Trigonal MgCd2ZnO4 from first principles

The starting structure is that of ZnO (P6_3mc), with 1/2 of the Zn replaced by Cd and 1/4 of the Zn replaced by Mg in one ordered arrangement.

How was it computed?
We optimised the atoms and lattice with plane-wave PBEsol in our DFT code, keeping the symmetry. We then ran the hybrid HSE06@PBE (GPAW) and r2SCAN (VASP) on the result. For comparison we relaxed it with the machine-learned potential MACE-MPA-0.

Computing times, on virtual CPUs of a shared Intel Xeon (Granite Rapids) server
Method | k-points | One run
PBEsol (our DFT code) | 14×14×4 | 53 s on 1 CPU
r2SCAN (VASP) | 14×14×4 | not given
HSE06@PBE (GPAW) | 8×8×2 | not given
MACE-MPA-0 | n/a | under 1 s on 1 CPU
One run is the wall time to compute the 8-atom cell from scratch, at fixed geometry with those k-points, plus any analysis of its bands, orbitals and charges, which differs between methods.

Where are the atoms?
data_MgCd2ZnO4
_symmetry_space_group_name_H-M 'P3m1'
_symmetry_Int_Tables_number 156
_cell_length_a 3.4
_cell_length_b 3.4
_cell_length_c 11.11
_cell_angle_alpha 90
_cell_angle_beta 90
_cell_angle_gamma 120
loop_
_atom_site_label
_atom_site_fract_x
_atom_site_fract_y
_atom_site_fract_z
O1 0.3333 0.6667 0.4388
O2 0 0 0.2153
O3 0.3333 0.6667 0.9374
O4 0 0 0.6619
Mg1 0 0 0.4855
Zn1 0.3333 0.6667 0.2635
Cd1 0 0 0.0169
Cd2 0.3333 0.6667 0.7413

Mg has 4 O at 1.96 to 2.03 Å; Zn has 4 O at 1.95 to 2.03 Å; Cd has 4 O at 2.15 to 2.20 Å.

What does the calculation predict?
Property | Method and value
Band gap (eV) | PBEsol gives 0.17, HSE06@PBE gives 1.45, r2SCAN gives 0.53
Formation energy (eV/atom) | PBEsol gives −1.501, MACE-MPA-0 gives −1.620
Volume per atom (Å³) | PBEsol gives 13.90, MACE-MPA-0 gives 14.58
Bulk modulus (GPa) | MACE-MPA-0 gives 101

The PBEsol gap is so narrow that the bands may be crossed or inverted.

What is known of its stability?
At 0 K, MACE-MPA-0 finds no imaginary vibration in a supercell of 32 atoms.